Relaxed structures: UMoC2

The amount of W in UMoC2 was varied, by putting it in place of one Mo atom in cells of 32 and 16 atoms. In each cell the atoms and the lattice relaxed.

UMoC2 (Pnma), relaxed in r2SCAN:
{"group": "Pnma", "cell": {"a": 5.627, "b": 3.218, "c": 11.038}, "sites": [["C", "4c", 0.1615, 0.25, 0.2562], ["C", "4c", 0.2491, 0.75, 0.4928], ["Mo", "4c", 0.0778, 0.75, 0.8995], ["U", "4c", 0.0793, 0.25, 0.6424]]}

UMoC2 (Pnma), relaxed in PBEsol:
{"group": "Pnma", "cell": {"a": 5.585, "b": 3.174, "c": 10.994}, "sites": [["C", "4c", 0.1643, 0.25, 0.2552], ["C", "4c", 0.2499, 0.75, 0.4927], ["Mo", "4c", 0.0781, 0.75, 0.8986], ["U", "4c", 0.0797, 0.25, 0.642]]}

W substituting for Mo in UMoC2 (Pnma), 12.5% W, relaxed in r2SCAN:
32
Lattice="0 -6.4374 0 5.6273 -3.2187 0.0004 0.0007 3.2187 11.0348" pbc="T T T"
C 4.213 -7.242 0.079
C 4.216 -4.023 0.081
Mo 5.188 -8.851 1.109
Mo 5.188 -5.634 1.109
U 2.367 -7.242 1.573
U 2.367 -4.023 1.573
C 3.724 -5.633 2.692
C 3.724 -2.414 2.692
C 0.908 -5.632 2.825
C 0.908 -2.414 2.825
U 5.184 -4.023 3.941
U 5.183 -7.242 3.952
Mo 2.377 -5.636 4.406
Mo 2.377 -2.411 4.406
C 1.409 -4.023 5.447
C 1.401 -0.805 5.435
C 4.226 -5.622 5.603
C 4.226 -2.425 5.603
W 3.257 -4.023 6.626
Mo 3.25 -0.805 6.633
U 0.449 -2.414 7.09
U 0.449 0.805 7.09
C 4.709 -4.023 8.2
C 4.72 -0.805 8.209
C 1.91 -4.023 8.336
C 1.903 -0.805 8.345
U 3.259 -2.412 9.465
U 3.259 0.802 9.465
Mo 0.435 -0.805 9.922
Mo 0.44 2.414 9.923
C 1.411 -2.413 10.954
C 1.411 0.803 10.954

W substituting for Mo in UMoC2 (Pnma), 12.5% W, relaxed in PBEsol:
32
Lattice="0 -6.3505 0 5.5864 -3.1753 0.0003 0.0005 3.1753 10.9896" pbc="T T T"
C 4.187 -7.144 0.08
C 4.19 -3.969 0.082
Mo 5.149 -8.731 1.114
Mo 5.149 -5.557 1.114
U 2.347 -7.144 1.56
U 2.347 -3.969 1.561
C 3.711 -5.557 2.691
C 3.711 -2.381 2.691
C 0.917 -5.557 2.802
C 0.917 -2.382 2.802
U 5.143 -7.144 3.939
U 5.143 -3.969 3.931
Mo 2.357 -5.559 4.379
Mo 2.357 -2.379 4.379
C 1.401 -3.969 5.421
C 1.394 -0.794 5.413
C 4.192 -5.55 5.578
C 4.192 -2.388 5.578
W 3.234 -3.969 6.609
Mo 3.228 -0.794 6.613
U 0.447 -2.382 7.055
U 0.447 0.794 7.055
C 4.664 -3.969 8.181
C 4.67 -0.794 8.187
C 1.88 -3.969 8.294
C 1.875 -0.794 8.3
U 3.238 -2.379 9.432
U 3.238 0.792 9.432
Mo 0.435 -0.794 9.874
Mo 0.439 2.381 9.874
C 1.396 -2.38 10.909
C 1.396 0.793 10.909

W substituting for Mo in UMoC2 (Pnma), 25% W, relaxed in r2SCAN:
16
Lattice="0 -3.2196 0 -5.6268 0 -0.0007 -0.0013 0 -11.0337" pbc="T T T"
C -1.415 -0.805 -10.954
Mo -0.442 -2.415 -9.926
U -3.262 -0.805 -9.461
C -1.904 -2.415 -8.342
C -4.72 -2.415 -8.212
U -0.442 -0.805 -7.087
Mo -3.251 -2.415 -6.631
C -4.22 -0.805 -5.591
C -1.402 -2.415 -5.425
W -2.374 -0.805 -4.403
U -5.177 -2.415 -3.945
C -0.918 -0.805 -2.834
C -3.721 -0.805 -2.699
U -2.369 -2.415 -1.567
Mo -5.191 -0.805 -1.116
C -4.218 -2.415 -0.082

W substituting for Mo in UMoC2 (Pnma), 25% W, relaxed in PBEsol:
16
Lattice="0 -3.1763 0 -5.5864 0 -0.0005 -0.0009 0 -10.9932" pbc="T T T"
C -1.399 -0.794 -10.913
Mo -0.439 -2.382 -9.88
U -3.241 -0.794 -9.432
C -1.875 -2.382 -8.301
C -4.671 -2.382 -8.193
U -0.442 -0.794 -7.057
Mo -3.23 -2.382 -6.617
C -4.188 -0.794 -5.573
C -1.395 -2.382 -5.411
W -2.356 -0.794 -4.378
U -5.138 -2.382 -3.936
C -0.923 -0.794 -2.809
C -3.71 -0.794 -2.695
U -2.349 -2.382 -1.556
Mo -5.151 -0.794 -1.119
C -4.192 -2.382 -0.081
